Relaxed structures: In2NP

One point defect at a time was put into In2NP: N vacancy (site 3 of 3); In vacancy (site 4 of 6); H interstitial. The perfect cell has 36 atoms. Its lattice was held, and the atoms relaxed.

In2NP (P3m1), relaxed in r2SCAN+D3(BJ):
{"group": "P3m1", "cell": {"a": 3.828, "c": 18.988}, "sites": [["In", "1a", 0, 0, 0.1603], ["In", "1a", 0, 0, 0.4952], ["In", "1a", 0, 0, 0.8283], ["In", "1b", "1/3", "2/3", 0.3506], ["In", "1b", "1/3", "2/3", 0.6855], ["In", "1b", "1/3", "2/3", 0.9715], ["N", "1a", 0, 0, 0.3809], ["N", "1a", 0, 0, 0.7152], ["N", "1b", "1/3", "2/3", 0.8571], ["P", "1a", 0, 0, 0.0277], ["P", "1b", "1/3", "2/3", 0.2164], ["P", "1b", "1/3", "2/3", 0.5513]]}

A neutral N vacancy (site 3 of 3) in In2NP (P3m1), 36-atom cell, relaxed in r2SCAN:
{"group": "P31m", "cell": {"a": 6.661, "c": 19.047}, "sites": [["In", "1a", 0, 0, 0.1624], ["In", "1a", 0, 0, 0.4642], ["In", "1a", 0, 0, 0.8289], ["In", "2b", "1/3", "2/3", 0.1626], ["In", "2b", "1/3", "2/3", 0.5028], ["In", "2b", "1/3", "2/3", 0.8264], ["In", "3c", 0, 0.3278, 0.6828], ["In", "3c", 0, 0.3342, 0.972], ["In", "3c", 0, 0.3698, 0.354], ["N", "1a", 0, 0, 0.716], ["N", "2b", "1/3", "2/3", 0.3869], ["N", "2b", "1/3", "2/3", 0.712], ["N", "3c", 0, 0.3346, 0.8574], ["P", "1a", 0, 0, 0.029], ["P", "2b", "1/3", "2/3", 0.0295], ["P", "3c", 0, 0.3064, 0.5463], ["P", "3c", 0, 0.3331, 0.2202]]}

A neutral N vacancy (site 3 of 3) in In2NP (P3m1), 36-atom cell, relaxed in PBEsol:
{"group": "P31m", "cell": {"a": 6.627, "c": 19.004}, "sites": [["In", "1a", 0, 0, 0.1624], ["In", "1a", 0, 0, 0.4589], ["In", "1a", 0, 0, 0.829], ["In", "2b", "1/3", "2/3", 0.1629], ["In", "2b", "1/3", "2/3", 0.5026], ["In", "2b", "1/3", "2/3", 0.8261], ["In", "3c", 0, 0.3277, 0.6828], ["In", "3c", 0, 0.3346, 0.9715], ["In", "3c", 0, 0.3658, 0.3554], ["N", "1a", 0, 0, 0.7163], ["N", "2b", "1/3", "2/3", 0.387], ["N", "2b", "1/3", "2/3", 0.7117], ["N", "3c", 0, 0.3348, 0.8573], ["P", "1a", 0, 0, 0.0293], ["P", "2b", "1/3", "2/3", 0.03], ["P", "3c", 0, 0.2998, 0.5466], ["P", "3c", 0, 0.333, 0.2207]]}

A neutral N vacancy (site 3 of 3) in In2NP (P3m1), 36-atom cell, relaxed in r2SCAN+D3(BJ):
{"group": "P31m", "cell": {"a": 6.63, "c": 18.988}, "sites": [["In", "1a", 0, 0, 0.171], ["In", "1a", 0, 0, 0.537], ["In", "1a", 0, 0, 0.838], ["In", "2b", "1/3", "2/3", 0.1738], ["In", "2b", "1/3", "2/3", 0.4971], ["In", "2b", "1/3", "2/3", 0.8371], ["In", "3c", 0, 0.6321, 0.6458], ["In", "3c", 0, 0.6653, 0.028], ["In", "3c", 0, 0.6723, 0.3174], ["N", "1a", 0, 0, 0.284], ["N", "2b", "1/3", "2/3", 0.2883], ["N", "2b", "1/3", "2/3", 0.613], ["N", "3c", 0, 0.6652, 0.1427], ["P", "1a", 0, 0, 0.9711], ["P", "2b", "1/3", "2/3", 0.97], ["P", "3c", 0, 0.6676, 0.7794], ["P", "3c", 0, 0.6951, 0.4537]]}

A neutral In vacancy (site 4 of 6) in In2NP (P3m1), 36-atom cell, spin-polarized, relaxed in r2SCAN:
{"group": "P31m", "cell": {"a": 6.661, "c": 19.047}, "sites": [["In", "1a", 0, 0, 0.3484], ["In", "1a", 0, 0, 0.9676], ["In", "2b", "1/3", "2/3", 0.3526], ["In", "2b", "1/3", "2/3", 0.6776], ["In", "2b", "1/3", "2/3", 0.9724], ["In", "3c", 0, 0.6617, 0.8265], ["In", "3c", 0, 0.6655, 0.1603], ["In", "3c", 0, 0.6903, 0.4946], ["N", "1a", 0, 0, 0.8536], ["N", "2b", "1/3", "2/3", 0.8604], ["N", "3c", 0, 0.5686, 0.7201], ["N", "3c", 0, 0.6702, 0.3804], ["P", "1a", 0, 0, 0.2152], ["P", "1a", 0, 0, 0.5679], ["P", "2b", "1/3", "2/3", 0.2173], ["P", "2b", "1/3", "2/3", 0.5446], ["P", "3c", 0, 0.67, 0.0284]]}

A neutral In vacancy (site 4 of 6) in In2NP (P3m1), 36-atom cell, spin-polarized, relaxed in PBEsol (doubtful):
{"group": "P31m", "cell": {"a": 6.627, "c": 19.004}, "sites": [["In", "1a", 0, 0, 0.3486], ["In", "1a", 0, 0, 0.9663], ["In", "2b", "1/3", "2/3", 0.3538], ["In", "2b", "1/3", "2/3", 0.679], ["In", "2b", "1/3", "2/3", 0.9712], ["In", "3c", 0, 0.6622, 0.8247], ["In", "3c", 0, 0.6649, 0.1602], ["In", "3c", 0, 0.6918, 0.4948], ["N", "1a", 0, 0, 0.8535], ["N", "2b", "1/3", "2/3", 0.8601], ["N", "3c", 0, 0.5713, 0.7191], ["N", "3c", 0, 0.6706, 0.3806], ["P", "1a", 0, 0, 0.2155], ["P", "1a", 0, 0, 0.5702], ["P", "2b", "1/3", "2/3", 0.2183], ["P", "2b", "1/3", "2/3", 0.5451], ["P", "3c", 0, 0.6701, 0.0289]]}

A neutral In vacancy (site 4 of 6) in In2NP (P3m1), 36-atom cell, spin-polarized, relaxed in r2SCAN+D3(BJ):
{"group": "P31m", "cell": {"a": 6.63, "c": 18.988}, "sites": [["In", "1a", 0, 0, 0.0324], ["In", "1a", 0, 0, 0.652], ["In", "2b", "1/3", "2/3", 0.0279], ["In", "2b", "1/3", "2/3", 0.323], ["In", "2b", "1/3", "2/3", 0.6467], ["In", "3c", 0, 0.3075, 0.505], ["In", "3c", 0, 0.3351, 0.8397], ["In", "3c", 0, 0.3375, 0.1739], ["N", "1a", 0, 0, 0.1465], ["N", "2b", "1/3", "2/3", 0.14], ["N", "3c", 0, 0.3291, 0.6193], ["N", "3c", 0, 0.4287, 0.2806], ["P", "1a", 0, 0, 0.4297], ["P", "1a", 0, 0, 0.785], ["P", "2b", "1/3", "2/3", 0.4559], ["P", "2b", "1/3", "2/3", 0.782], ["P", "3c", 0, 0.3303, 0.9715]]}

A neutral H interstitial in In2NP (P3m1), 36-atom cell, relaxed in r2SCAN:
37
Lattice="5.7686 3.3305 0 5.7686 -3.3305 0 0 0 -19.0471" pbc="T T T"
In 1.93 1.114 -18.534
In 5.792 1.097 -18.511
In 9.614 1.102 -18.534
N 7.696 -2.215 -16.342
N 5.789 1.099 -16.307
N 9.612 1.104 -16.342
In 0.008 0.003 -15.871
In 3.848 -0.008 -15.871
In 7.707 -0.009 -15.804
N 5.762 -3.276 -13.689
N 3.796 -0.022 -13.689
N 8.089 -0.229 -13.648
In 3.987 -2.128 -13.061
In 1.913 0.941 -13.061
H 7.385 0.177 -13.019
In 5.225 1.424 -12.956
P 3.875 -2.218 -10.515
P 1.935 1.083 -10.515
P 5.79 1.098 -10.528
In 7.735 -0.025 -9.455
In 0.016 -0.009 -9.42
In 3.862 -0.01 -9.42
N 3.858 -0.004 -7.267
N 7.699 -0.004 -7.296
N 5.778 3.322 -7.267
In 3.855 -2.225 -6.683
In 1.932 1.104 -6.683
In 5.779 1.104 -6.684
P 3.861 -2.225 -4.126
P 1.934 1.099 -4.126
P 5.777 1.105 -4.13
In 3.859 -0.005 -3.068
In 7.702 -0.006 -3.086
In 5.78 3.321 -3.068
P 7.699 -0.004 -0.554
P 3.861 -0.001 -0.528
P 5.777 3.318 -0.528

A neutral H interstitial in In2NP (P3m1), 36-atom cell, relaxed in PBEsol:
37
Lattice="5.739 3.3134 0 5.739 -3.3134 0 0 0 -19.0041" pbc="T T T"
In 7.653 -2.198 -18.489
In 5.758 1.094 -18.468
In 9.556 1.098 -18.489
N 7.646 -2.195 -16.304
N 5.748 1.099 -16.273
N 9.55 1.102 -16.304
In 5.737 -3.305 -15.839
In 3.818 -0.003 -15.839
In 7.654 -0.001 -15.762
N 5.729 -3.255 -13.661
N 3.771 -0.021 -13.661
N 8.031 -0.219 -13.609
In 3.959 -2.117 -13.028
H 7.321 0.191 -12.968
In 1.9 0.943 -13.028
In 5.198 1.417 -12.928
P 3.869 -2.213 -10.492
P 1.938 1.069 -10.492
P 5.778 1.082 -10.514
In 3.858 -0.015 -9.398
In 7.71 -0.033 -9.429
In 5.768 3.293 -9.398
N 7.668 -0.009 -7.275
N 3.848 -0.008 -7.249
N 5.757 3.298 -7.249
In 3.845 -2.219 -6.672
In 1.931 1.093 -6.672
In 5.758 1.093 -6.67
P 3.847 -2.215 -4.123
P 1.929 1.089 -4.123
P 5.75 1.098 -4.125
In 3.843 -0.008 -3.055
In 7.667 -0.008 -3.082
In 5.754 3.303 -3.055
P 7.653 -0.001 -0.564
P 3.834 0.003 -0.53
P 5.741 3.305 -0.53

A neutral H interstitial in In2NP (P3m1), 36-atom cell, relaxed in r2SCAN+D3(BJ):
37
Lattice="5.7422 3.3152 0 5.7422 -3.3152 0 0 0 -18.9877" pbc="T T T"
In 7.661 -2.201 -18.473
In 5.763 1.093 -18.451
In 9.565 1.097 -18.473
N 7.656 -2.199 -16.287
N 5.756 1.097 -16.253
N 9.56 1.1 -16.287
In 5.746 -3.309 -15.824
In 3.824 -0.006 -15.824
In 7.663 -0.004 -15.749
N 5.737 -3.26 -13.649
N 8.04 -0.221 -13.596
N 3.778 -0.023 -13.649
In 3.967 -2.118 -13.02
H 7.347 0.178 -12.951
In 1.903 0.939 -13.02
In 5.212 1.411 -12.925
P 3.864 -2.212 -10.486
P 1.934 1.075 -10.486
P 5.774 1.087 -10.507
In 3.854 -0.012 -9.392
In 7.705 -0.028 -9.423
In 5.765 3.299 -9.392
N 7.667 -0.006 -7.27
N 3.845 -0.005 -7.244
N 5.755 3.304 -7.244
In 3.842 -2.217 -6.664
In 1.927 1.096 -6.664
In 5.756 1.097 -6.663
P 3.844 -2.214 -4.118
P 1.925 1.093 -4.118
P 5.749 1.101 -4.121
In 3.841 -0.005 -3.055
In 7.666 -0.006 -3.079
In 5.753 3.307 -3.055
P 7.66 -0.002 -0.56
P 3.84 0.001 -0.528
P 5.747 3.305 -0.528
